Relaxed structures: CrCoCuIn

In CrCoCuIn, every In atom was replaced by Cd or Sn. Each began in the structure of CrCoCuIn, and the atoms and the lattice relaxed within its symmetry.

CrCoCuIn (P4/nmm), spin-polarized, relaxed in PBEsol (VASP):
{"group": "P4/nmm", "origin": 2, "cell": {"a": 4.154, "c": 6.26}, "sites": [["Co", "2a", 0.25, 0.75, 0], ["Cr", "2c", 0.25, 0.25, 0.223], ["Cu", "2b", 0.25, 0.75, 0.5], ["In", "2c", 0.25, 0.25, 0.7501]]}

CrCoCuCd (P4/nmm), held on the lattice of CrCoCuIn, spin-polarized, relaxed in PBEsol (VASP):
{"group": "P4/nmm", "origin": 2, "cell": {"a": 4.154, "c": 6.26}, "sites": [["Cd", "2c", 0.25, 0.25, 0.7449], ["Co", "2a", 0.25, 0.75, 0], ["Cr", "2c", 0.25, 0.25, 0.2135], ["Cu", "2b", 0.25, 0.75, 0.5]]}
